Relaxed structures: Ba5Ca

One point defect at a time was put into Ba5Ca: Ba vacancy (next to 8 Ba); Ca interstitial; He interstitial. The perfect cell has 24 atoms. Its lattice was held, and the atoms relaxed.

Ba5Ca (P4/mmm), relaxed in rev-vdW-DF2 (CP2K):
{"group": "P4/mmm", "cell": {"a": 4.938, "c": 14.508}, "sites": [["Ba", "1a", 0, 0, 0], ["Ba", "2g", 0, 0, 0.35], ["Ba", "2h", 0.5, 0.5, 0.1746], ["Ca", "1d", 0.5, 0.5, 0.5]]}

A neutral Ba vacancy (next to 8 Ba) in Ba5Ca (P4/mmm), 24-atom cell, relaxed in r2SCAN (our DFT code):
{"group": "I4/mmm", "cell": {"a": 10.103, "c": 28.761}, "sites": [["Ba", "2b", 0, 0, 0.5], ["Ba", "4c", 0, 0.5, 0], ["Ba", "4e", 0, 0, 0.18], ["Ba", "4e", 0, 0, 0.3292], ["Ba", "8g", 0, 0.5, 0.1738], ["Ba", "16m", 0.2429, 0.2429, 0.0851], ["Ca", "8f", 0.25, 0.25, 0.25]]}

A neutral Ba vacancy (next to 8 Ba) in Ba5Ca (P4/mmm), 24-atom cell, relaxed in PBEsol (our DFT code):
{"group": "I4/mmm", "cell": {"a": 9.693, "c": 28.052}, "sites": [["Ba", "2b", 0, 0, 0.5], ["Ba", "4c", 0, 0.5, 0], ["Ba", "4e", 0, 0, 0.18], ["Ba", "4e", 0, 0, 0.3312], ["Ba", "8g", 0, 0.5, 0.1726], ["Ba", "16m", 0.2395, 0.2395, 0.0836], ["Ca", "8f", 0.25, 0.25, 0.25]]}

A neutral Ca interstitial in Ba5Ca (P4/mmm), 24-atom cell, relaxed in r2SCAN (our DFT code):
25
Lattice="0 10.1034 0 -10.1034 0 0 5.0517 5.0517 14.3803" pbc="T T T"
Ba -10.04 0.129 0.021
Ba -7.174 2.994 1.913
Ba -2.386 2.652 2.417
Ba -2.518 7.651 2.447
Ba -7.516 7.783 2.417
Ca 0.95 11.118 4.067
Ba -5.197 4.971 4.897
Ba 0.179 5.096 4.882
Ba -5.073 10.348 4.882
Ba -1.03 9.139 5.934
Ca -2.347 2.757 7.116
Ca -7.411 7.821 7.116
Ca 2.298 12.467 7.165
Ca -3.198 6.971 7.566
Ba 0.102 5.244 9.309
Ba -4.924 10.27 9.309
Ba -5.4 4.769 9.471
Ba 0.022 10.191 9.474
Ba -2.557 7.611 11.698
Ba 2.678 7.711 11.798
Ba -2.458 12.847 11.798
Ba 2.52 12.688 11.912
Ba 0.137 10.305 14.163
Ba 0.095 5.203 14.276
Ba -4.966 10.264 14.276

A neutral Ca interstitial in Ba5Ca (P4/mmm), 24-atom cell, relaxed in PBEsol (our DFT code):
25
Lattice="0 9.6925 0 -9.6925 0 0 4.8463 4.8463 14.026" pbc="T T T"
Ba -9.633 0.122 0.007
Ba -6.863 2.892 1.861
Ba -2.317 2.567 2.333
Ba -7.188 7.438 2.333
Ba -2.404 7.351 2.37
Ca 0.896 10.651 3.918
Ba 0.165 4.911 4.75
Ba -4.844 9.92 4.75
Ba -4.983 4.772 4.782
Ba -0.996 8.759 5.78
Ca -2.255 2.642 6.948
Ca -7.113 7.501 6.948
Ca 2.197 11.952 6.984
Ca -3.056 6.699 7.441
Ba 0.123 5.028 9.101
Ba -4.727 9.878 9.101
Ba -5.188 4.567 9.245
Ba -0.013 9.742 9.262
Ba -2.465 7.29 11.452
Ba 2.582 7.398 11.513
Ba -2.357 12.337 11.513
Ba 2.418 12.173 11.623
Ba 0.134 9.889 13.78
Ba 0.092 4.989 13.921
Ba -4.766 9.847 13.921

A neutral Ca interstitial in Ba5Ca (P4/mmm), 24-atom cell, relaxed in rev-vdW-DF2 (CP2K):
25
Lattice="0 9.8765 0 -9.8765 0 0 4.9383 4.9383 14.5079" pbc="T T T"
Ba -6.934 3.006 1.883
Ba -2.394 2.594 2.465
Ba -7.346 7.546 2.465
Ba -2.423 7.518 2.485
Ca 0.96 10.9 3.941
Ba 0.148 4.979 4.964
Ba -4.962 10.088 4.964
Ba -5.087 4.853 5.052
Ba -0.933 9.007 5.972
Ca -2.258 2.681 7.213
Ca -7.259 7.682 7.213
Ca 2.107 12.048 7.239
Ca -3.057 6.883 7.697
Ba -5.301 4.64 9.429
Ba 0.138 5.137 9.382
Ba -4.804 10.078 9.382
Ba -0.085 9.855 9.638
Ba -2.54 7.4 11.884
Ba 2.635 7.528 11.887
Ba -2.412 12.575 11.887
Ba 2.469 12.409 11.953
Ba 0.188 10.128 14.221
Ba 0.103 5.051 14.401
Ba -4.889 10.043 14.401
Ba -4.876 5.065 14.499

A neutral He interstitial in Ba5Ca (P4/mmm), 24-atom cell, relaxed in r2SCAN (our DFT code):
{"group": "Imm2", "cell": {"a": 10.103, "b": 10.103, "c": 28.761}, "sites": [["Ba", "4c", 0.2397, 0.5, 0.9261], ["Ba", "4c", 0.2442, 0.5, 0.7483], ["Ba", "4c", 0.2455, 0.5, 0.4241], ["Ba", "4c", 0.2468, 0.5, 0.0753], ["Ba", "4c", 0.2468, 0, 0.7483], ["Ba", "4c", 0.2482, 0.5, 0.577], ["Ba", "4d", 0, 0.2473, 0.6614], ["Ba", "4d", 0, 0.2482, 0.8372], ["Ba", "4d", 0, 0.2493, 0.1631], ["Ba", "4d", 0, 0.2529, 0.3339], ["Ca", "4d", 0, 0.2417, 0.0011], ["Ca", "4d", 0, 0.2492, 0.501], ["He", "2a", 0, 0, 0.3865]]}

A neutral He interstitial in Ba5Ca (P4/mmm), 24-atom cell, relaxed in PBEsol (our DFT code):
{"group": "Imm2", "cell": {"a": 9.693, "b": 9.693, "c": 28.052}, "sites": [["Ba", "4c", 0.2369, 0.5, 0.9255], ["Ba", "4c", 0.2426, 0.5, 0.7484], ["Ba", "4c", 0.2437, 0.5, 0.4232], ["Ba", "4c", 0.2444, 0.5, 0.0759], ["Ba", "4c", 0.2472, 0.5, 0.578], ["Ba", "4c", 0.2474, 0, 0.748], ["Ba", "4d", 0, 0.2452, 0.6618], ["Ba", "4d", 0, 0.2458, 0.8362], ["Ba", "4d", 0, 0.2473, 0.164], ["Ba", "4d", 0, 0.2521, 0.333], ["Ca", "4d", 0, 0.2385, 0.0013], ["Ca", "4d", 0, 0.2482, 0.5013], ["He", "2a", 0, 0, 0.3866]]}
